LiIn5 (P4/mmm)

This crystal was built from AgIn5 (P4/mmm) by replacing Ag by Au, then replacing Au by Li.

Method
Structure relaxed by PBEsol in our DFT code. Relaxed separately: the hybrid HSE06 (our DFT code), the machine-learned potential PET-OMat-S and r2SCAN (our DFT code).

Computing times, on virtual CPUs of a shared Intel Xeon server
Method | k-points | One run
PBEsol (our DFT code) | 10×10×3 | 40 s on 1 CPU
r2SCAN (our DFT code) | 10×10×3 | 45 s on 1 CPU
MS-B86bl (VASP) | 10×10×3 | not given
HSE06 (our DFT code) | 8×8×3 | 1.9 min on 4 CPUs
PET-OMat-S | n/a | under 1 s on 1 CPU
One run is the wall time to compute the 6-atom cell from scratch, at fixed geometry with those k-points, plus any analysis of its bands, orbitals and charges, which differs between methods.

PBEsol: This metal's shear constants change too much with the k-mesh or smearing to give. HSE06 tends to make a metal's bands too wide and its moments too large, so a GGA is often nearer to measurement. The density of states is a broadened average over interpolated bands, and can be 20% or more from the value at the Fermi level itself.

Structure
The crystal is tetragonal, P4/mmm (No. 123), with a = 3.233 Å, c = 13.517 Å. Its sites are Li 1a (0, 0, 0); In 1d (1/2, 1/2, 1/2), 2g (0, 0, 0.3183), 2h (1/2, 1/2, 0.1435).

Properties
Property | Method and value
Formation energy (eV/atom) | PBEsol gives −0.093, HSE06 gives −0.097, PET-OMat-S gives −0.093, r2SCAN gives −0.103
Volume per atom (Å³) | PBEsol gives 23.54, HSE06 gives 24.61, PET-OMat-S gives 24.96, r2SCAN gives 24.13
Bulk modulus (GPa) | PBEsol gives 40, PET-OMat-S gives 33, r2SCAN gives 39
Density of states at E_F (states/eV per atom) | PBEsol gives 0.46, HSE06 gives 0.33, r2SCAN gives 0.43
Highest phonon at Γ (cm⁻¹) | PBEsol gives 270, HSE06 gives 276, PET-OMat-S gives 256, r2SCAN gives 264

It has no band gap in PBEsol, and the states at the Fermi level are mainly In p and In s. It has none in HSE06 either.

Stability
At 0 K, PET-OMat-S finds no imaginary vibration in a supercell of 24 atoms.